Relaxed structures: AlN

In AlN, one N atom in 16 was replaced by C or As. All runs used one cell of 32 atoms, in which the atoms and the lattice relaxed.

C substituting for N in AlN (F-43m), 1 in 16, spin-polarized, relaxed in PBEsol (VASP):
{"group": "I-43m", "cell": {"a": 8.789}, "sites": [["Al", "8c", 0.1284, 0.1284, 0.1284], ["Al", "24g", 0.124, 0.124, 0.6256], ["C", "2a", 0, 0, 0], ["N", "6b", 0, 0, 0.5], ["N", "24g", 0.0001, 0.2518, 0.2518]]}

As substituting for N in AlN (F-43m), 1 in 16, relaxed in PBEsol (VASP):
{"group": "I-43m", "cell": {"a": 8.909}, "sites": [["Al", "8c", 0.1463, 0.1463, 0.1463], ["Al", "24g", 0.1211, 0.1211, 0.6257], ["As", "2a", 0, 0, 0], ["N", "6b", 0, 0, 0.5], ["N", "24g", 0.001, 0.2566, 0.2566]]}
